Tetragonal MgSc2Cd from first principles

This crystal was modelled from MgSc2In (P4/mmm) by replacing In by Cd.

How was it computed?
Our DFT code relaxed the cell in r2SCAN, with our DFT code's soft PAW datasets, plane waves to 500 eV, Gaussian smearing of 0.1 eV. A copy was also relaxed with the hybrid HSE06 (our DFT code).

Computing times, on virtual CPUs of a shared AMD EPYC server
Method | k-points | One run
r2SCAN (our DFT code) | 9×9×9 | 31 s on 1 CPU
LAK (VASP) | 9×9×9 | not given
HSE06 (our DFT code) | 7×7×7 | 52 s on 2 CPUs
One run is the wall time to compute the 4-atom cell from scratch, at fixed geometry with those k-points, plus any analysis of its bands, orbitals and charges, which differs between methods.

The plasma energy is the unscreened one, from the bands' slopes on the Fermi surface, which was sampled on a fine grid of its own, and not on the k-mesh. It is not the plasmon's energy, which is shifted by transitions between bands. Among metals that have been measured, Drude fits to optical data mostly come within 10% of such values for simple and noble metals. They are up to about 40% lower for transition metals and their compounds, and lower still for strongly correlated ones. The mean over directions is a root mean square. The resistivity is only the part that phonons cause in a perfect, ordered crystal, by the Boltzmann equation with harmonic phonons and no thermal expansion. In tests, half of 74 compounds measured 1.1 to 2 times r2SCAN's value, or 1.2 to 2.1 times PBEsol's, in part from their defects. A quarter measured more, carbides often several times as much, and a few about a third less than was computed. The mean over directions is the inverse of the mean conductivity, and is near a polycrystal's value. HSE06 tends to make a metal's bands too wide and its moments too large, so a GGA is often nearer to measurement.

Where are the atoms?
Tetragonal, P4/mmm (No. 123), with a = 4.915 Å, c = 3.698 Å
Mg 1a (0, 0, 0)
Sc 2e (0, 1/2, 1/2)
Cd 1c (1/2, 1/2, 0)

What is known of its stability?
At 0 K, r2SCAN finds no imaginary vibration in a supercell of 144 atoms.

What does the calculation predict?
Method | Formation energy (eV/atom) | Volume per atom (Å³) | Resistivity from phonons at 300 K (mean over directions), in μΩ cm | Drude plasma energy (mean over directions), in eV
r2SCAN | −0.205 | 22.33 | 33.3 | 3.49
HSE06 | −0.201 | 22.44 | n/a | n/a

It has no band gap in r2SCAN, and the states at the Fermi level are mainly Sc d. It has none in HSE06 either.